Relaxed structures: Tl3Pb

Films of Tl3Pb with (0001) faces were cut to different thicknesses. Each has the bulk's composition, and bare surfaces. The in-plane lattice was held at the bulk's, and all atoms relaxed.

Tl3Pb (P63/mmc), relaxed in LDA (GPAW):
{"group": "P6_3/mmc", "cell": {"a": 6.741, "c": 5.582}, "sites": [["Pb", "2d", "1/3", "2/3", 0.75], ["Tl", "6h", 0.1674, 0.3348, 0.25]]}

The (0001) surface of Tl3Pb (P63/mmc), 5.6 Å film, relaxed in LDA (GPAW):
8
Lattice="6.7427 0 0 -3.3714 5.8394 0 0 0 15.7919" pbc="T T F"
Pb 3.371 1.946 6.43
Tl 0 1.977 6.506
Tl -1.659 4.851 6.506
Tl 1.659 4.851 6.506
Tl 1.712 0.988 9.286
Tl 5.031 0.988 9.286
Tl 3.371 3.862 9.286
Pb 0 3.893 9.362

The (0001) surface of Tl3Pb (P63/mmc), 8.4 Å film, relaxed in LDA (GPAW):
12
Lattice="6.7427 0 0 -3.3714 5.8394 0 0 0 18.5837" pbc="T T F"
Tl 0 1.954 6.547
Tl -1.679 4.863 6.547
Tl 1.679 4.863 6.547
Pb 3.371 1.946 6.763
Tl 1.661 0.959 9.292
Tl 5.082 0.959 9.292
Pb 0 3.893 9.292
Tl 3.371 3.922 9.292
Pb 3.371 1.946 11.821
Tl 0 1.954 12.037
Tl -1.679 4.863 12.037
Tl 1.679 4.863 12.037

The (0001) surface of Tl3Pb (P63/mmc), 11.2 Å film, relaxed in LDA (GPAW):
16
Lattice="6.7427 0 0 -3.3714 5.8394 0 0 0 21.3756" pbc="T T F"
Tl 0 1.971 6.513
Tl -1.664 4.854 6.513
Tl 1.664 4.854 6.513
Pb 3.371 1.946 6.577
Tl 1.683 0.972 9.273
Tl 5.06 0.972 9.273
Tl 3.371 3.896 9.273
Pb 0 3.893 9.433
Pb 3.371 1.946 11.943
Tl 0 1.943 12.103
Tl -1.689 4.868 12.103
Tl 1.689 4.868 12.103
Pb 0 3.893 14.799
Tl 1.707 0.986 14.862
Tl 5.036 0.986 14.862
Tl 3.371 3.868 14.862
